Magnetic moments of MnBSbO5 (P3121)

The starting structure is that of PbBPO5 (P3121), with Pb replaced by Mn, and P replaced by Sb.

VASP relaxed the atoms and the lattice in PBE+U, with PBE PAW potentials (B, O, Mn_pv, Sb), a 520 eV cutoff, Gaussian smearing of 0.05 eV, U = 3.9 eV on Mn d and 4×4×3 k-points along the computed cell's own vectors. r2SCAN was run once at that geometry, with no U, from the same starting spins. The spins are collinear and spin–orbit coupling is left out, so no moment has an orbital part. An atom's moment is the part within a sphere round it, so the atoms' moments needn't add up to the cell's. In a test, such moments on V to Ni lay typically 0.2 to 0.4 μB from measured ordered moments. In a test, a search of spin orders like the one below ended with antiparallel spins for three in four known antiferromagnets, and with parallel ones for seven in eight ferromagnets.

Computing times, on virtual CPUs of a shared server
Method | k-points | Work | Runs | Total CPU time
PBE+U (VASP) | 4×4×3 | 1 cell of 24 atoms, relaxed | 4 | 63 min
r2SCAN (VASP) | 4×4×3 | 1 cell of 24 atoms, fixed geometry | 1 | 43 min
A total includes any relaxation, mostly from another method's geometry, and further runs for band edges, spin states, other properties or references, whose cells and meshes can differ.

A machine-learned potential finds that the relaxed structure, once disturbed, distorts and gains about 77 meV per atom or more. The PBE+U formation energy is against the pure elements, each relaxed by the same method but with no U on Mn. It includes the fitted corrections of Wang et al. (2021) that the Materials Project uses: −0.687 eV for each O and −1.668 eV for each Mn. In a test on known compounds, such values lay typically 0.05 eV per atom from measured enthalpies, and over 0.18 in one case of ten. It doesn't show whether the crystal is stable against other compounds.

The crystal is trigonal (P3121). Its 24-atom cell in POSCAR format:
MnBSbO5
1.0
6.7858 0 0
-3.3929 5.8767 0
0 0 7.277
B O Mn Sb
3 15 3 3
Direct
0.0988 0.0988 0
0 0.9012 0.6667
0.9012 0 0.3333
0.8233 0.4811 0.9764
0.5189 0.3422 0.3097
0.6578 0.1767 0.643
0.972 0 0.8333
0 0.972 0.1667
0.028 0.028 0.5
0.3515 0.16 0.9846
0.84 0.1915 0.3179
0.8085 0.6485 0.6513
0.1915 0.84 0.6821
0.6485 0.8085 0.3487
0.16 0.3515 0.0154
0.4811 0.8233 0.0236
0.1767 0.6578 0.357
0.3422 0.5189 0.6903
0.5439 0.5439 0
0 0.4561 0.6667
0.4561 0 0.3333
0.5421 0.5421 0.5
0 0.4579 0.1667
0.4579 0 0.8333

Spin moments in μB, in the same order of atoms:
PBE+U: 0.00 0.00 0.00 0.01 0.01 0.00 0.00 0.00 0.00 0.01 −0.01 0.02 0.01 −0.01 0.02 0.00 0.01 0.01 4.65 4.65 −4.65 0.00 0.00 0.01
r2SCAN: 0.00 0.00 0.00 0.02 0.00 0.00 0.01 0.00 0.00 0.02 −0.02 0.03 0.02 −0.02 0.03 0.00 0.00 0.02 4.58 4.58 −4.57 0.00 0.00 0.02

Net spin moment of the 24-atom cell: PBE+U gives 5.00 μB, r2SCAN gives 4.99 μB
Formation energy: PBE+U gives −2.018 eV/atom
Volume: PBE+U gives 12.09 Å³ per atom

In PBE+U the state given has antiparallel spins that don't cancel, and a gap at the computed k-points. Its spins started with sizes of 5 μB on Mn. The crystal was first relaxed from a start with parallel spins, and one other pattern of signs was then tried at that geometry. That lay 5 meV per atom of Mn below the first state, so it was relaxed in its turn and is the one given. The first had parallel spins, with a net moment of 15.00 μB for this cell. So small a difference leaves the true order open. The relaxation kept the symmetry of the atoms and their starting spins. Any distortions of under 0.02 Å were then averaged out.